Crystal record: Mo4Mn2B (Fd-3m)

The starting structure is that of Mo4Co2C (Fd-3m), with Co replaced by Mn, and C replaced by B.

VASP relaxed the atoms and the lattice in PBE, with PBE PAW potentials (B, Mn_pv, Mo_pv), a 520 eV cutoff, Gaussian smearing of 0.1 eV and 4×4×4 k-points along the computed cell's own vectors. The spins are collinear and spin–orbit coupling is left out, so no moment has an orbital part. An atom's moment is the part within a sphere round it, so the atoms' moments needn't add up to the cell's. In a test, such moments on V to Ni lay typically 0.2 to 0.4 μB from measured ordered moments. In a test, a search of spin orders like the one below ended with antiparallel spins for three in four known antiferromagnets, and with parallel ones for seven in eight ferromagnets.

Computing times, on virtual CPUs of a shared Intel Xeon server
Method | k-points | Work | Runs | Total CPU time
PBE (VASP) | 4×4×4 | 1 cell of 28 atoms, relaxed | 4 | 3.4 h
A total includes any relaxation, mostly from another method's geometry, and further runs for band edges, spin states, other properties or references, whose cells and meshes can differ.

The PBE formation energy is against the pure elements, each relaxed by the same method, and has no fitted corrections. In a test on known compounds, such values lay typically 0.05 eV per atom from measured enthalpies, and over 0.18 in one case of ten. It doesn't show whether the crystal is stable against other compounds.

The crystal is cubic, Fd-3m (No. 227, origin choice 1), with a = 11.450 Å. These and the sites are of the conventional cell, and the computed one has 28 atoms.

Element | Site | Position | Spin moment in PBE (μB)
B | 16d | 0.1250, 0.1250, 0.6250 | 0.01
Mn | 32e | 0.1678, 0.1678, 0.3322 | 1.56
Mo | 16c | 0.1250, 0.1250, 0.1250 | −0.26
Mo | 48f | 0, 0, 0.3098 | −0.09

Net spin moment of the 28-atom cell: PBE gives 10.69 μB
Formation energy: PBE gives −0.009 eV/atom
Volume: PBE gives 13.40 Å³ per atom

In PBE the state given has parallel spins, and no gap or one of under 0.1 eV. Its spins started with sizes of 4 μB on Mn. The crystal was first relaxed from a start with parallel spins, and two other patterns of signs were then tried at that geometry. The first state is the one given. The nearest other had antiparallel spins that cancel, and lay 33 meV per atom of Mn above it. An order that wasn't tried may lie lower. The relaxation kept the symmetry of the atoms and their starting spins. Any distortions of under 0.02 Å were then averaged out.